Relaxed structures: TiO2

In TiO2, every Ti atom was replaced by Zr, Sn or Hf. Each began in the structure of TiO2, and the atoms and the lattice relaxed within its symmetry.

SnO2 (Pbca), held on the lattice of TiO2, relaxed in PBEsol:
{"group": "Pbca", "cell": {"a": 5.119, "b": 9.168, "c": 5.439}, "sites": [["O", "8c", 0.0441, 0.7224, 0.2717], ["O", "8c", 0.2189, 0.5498, 0.6154], ["Sn", "8c", 0.1831, 0.1386, 0.9481]]}
